Relaxed structures: MgCdSTe

In MgCdSTe, one Cd atom in 7 was replaced by Cu, Ga or In. All runs used one cell of 28 atoms, in which the atoms and the lattice relaxed.

MgCdSTe (R3m), relaxed in PBEsol (GPAW):
{"group": "R3m", "cell": {"a": 4.308, "c": 21.162}, "sites": [["Cd", "3a", 0, 0, 0.0077], ["Mg", "3a", 0, 0, 0.4905], ["S", "3a", 0, 0, 0.3756], ["Te", "3a", 0, 0, 0.8762]]}

Cu substituting for Cd in MgCdSTe (R3m), 1 in 7, relaxed in PBEsol (GPAW):
{"group": "R3", "cell": {"a": 11.19, "c": 21.319}, "sites": [["Cd", "9b", 0.0513, 0.2458, 0.6737], ["Cd", "9b", 0.1424, 0.7209, 0.0092], ["Cu", "3a", 0, 0, 0.0132], ["Mg", "3a", 0, 0, 0.4879], ["Mg", "9b", 0.0469, 0.2333, 0.153], ["Mg", "9b", 0.1516, 0.7124, 0.4893], ["S", "3a", 0, 0, 0.3745], ["S", "9b", 0.0436, 0.2208, 0.0402], ["S", "9b", 0.1454, 0.7159, 0.3756], ["Te", "3a", 0, 0, 0.89], ["Te", "9b", 0.0469, 0.2403, 0.5426], ["Te", "9b", 0.1407, 0.7153, 0.878]]}

Ga substituting for Cd in MgCdSTe (R3m), 1 in 7, relaxed in PBEsol (GPAW):
{"group": "R3", "cell": {"a": 11.425, "c": 21.029}, "sites": [["Cd", "9b", 0.0494, 0.2388, 0.6746], ["Cd", "9b", 0.1409, 0.7123, 0.009], ["Ga", "3a", 0, 0, 0.009], ["Mg", "3a", 0, 0, 0.4904], ["Mg", "9b", 0.0476, 0.2348, 0.156], ["Mg", "9b", 0.1437, 0.7154, 0.4916], ["S", "3a", 0, 0, 0.3751], ["S", "9b", 0.0458, 0.2269, 0.0394], ["S", "9b", 0.1448, 0.715, 0.3762], ["Te", "3a", 0, 0, 0.8813], ["Te", "9b", 0.0446, 0.238, 0.5418], ["Te", "9b", 0.1427, 0.7151, 0.8762]]}

In substituting for Cd in MgCdSTe (R3m), 1 in 7, relaxed in PBEsol (GPAW):
{"group": "R3", "cell": {"a": 11.488, "c": 21.09}, "sites": [["Cd", "9b", 0.0455, 0.2346, 0.6752], ["Cd", "9b", 0.1422, 0.71, 0.0078], ["In", "3a", 0, 0, 0.0106], ["Mg", "3a", 0, 0, 0.4906], ["Mg", "9b", 0.0486, 0.2394, 0.1573], ["Mg", "9b", 0.1409, 0.7149, 0.4907], ["S", "3a", 0, 0, 0.3754], ["S", "9b", 0.0494, 0.2432, 0.0413], ["S", "9b", 0.1421, 0.7128, 0.3756], ["Te", "3a", 0, 0, 0.8753], ["Te", "9b", 0.0474, 0.2377, 0.5428], ["Te", "9b", 0.1439, 0.7148, 0.8754]]}
